Crystal record: SnGe2Pb2 (R3m)

SnGe2Pb2 was derived from SnGe2Si2 (R3m; itself made from Ge by substitution) by replacing Si by Pb.

Method
The geometry is from PBE (VASP, 520 eV cutoff) under symmetry constraints. Values from the machine-learned potential PET-OMAD-S follow a separate relaxation.

Computing times, on virtual CPUs of a shared server
Method | k-points | One run
PBE (VASP) | 8×8×8 | 2.8 min on 16 CPUs
rSCAN (VASP) | 8×8×8 | 30 min on 16 CPUs
PET-OMAD-S | n/a | under 1 s on 1 CPU
One run is the wall time to compute the 10-atom cell from scratch, at fixed geometry with those k-points, plus any analysis of its bands, orbitals and charges, which differs between methods.

A machine-learned potential finds that this structure, once disturbed, distorts and gains at least 91 meV per atom. The density of states is a broadened average over interpolated bands, and can be 20% or more from the value at the Fermi level itself.

Structure
data_SnGe2Pb2
_symmetry_space_group_name_H-M 'R3m'
_symmetry_Int_Tables_number 160
_cell_length_a 4.529
_cell_length_b 4.529
_cell_length_c 57.435
_cell_angle_alpha 90
_cell_angle_beta 90
_cell_angle_gamma 120
loop_
_atom_site_label
_atom_site_fract_x
_atom_site_fract_y
_atom_site_fract_z
Pb1 0 0 0.0023
Pb2 0 0 0.4003
Pb3 0 0 0.5905
Pb4 0 0 0.9491
Ge1 0 0 0.3521
Ge2 0 0 0.1541
Ge3 0 0 0.1979
Ge4 0 0 0.5419
Sn1 0 0 0.7559
Sn2 0 0 0.8061

Properties
Formation energy (eV/atom): PBE gives 0.215, PET-OMAD-S gives 0.220
Volume per atom (Å³): PBE gives 34.01, PET-OMAD-S gives 32.17
Bulk modulus (GPa): PET-OMAD-S gives 39
Density of states at E_F (states/eV per atom): PBE gives 0.24

It has no band gap in PBE, and the states at the Fermi level are mainly Pb p and Ge p.

Stability
At 0 K, PET-OMAD-S finds a vibration that is very soft or unstable. In PBE it is unstable against its elements.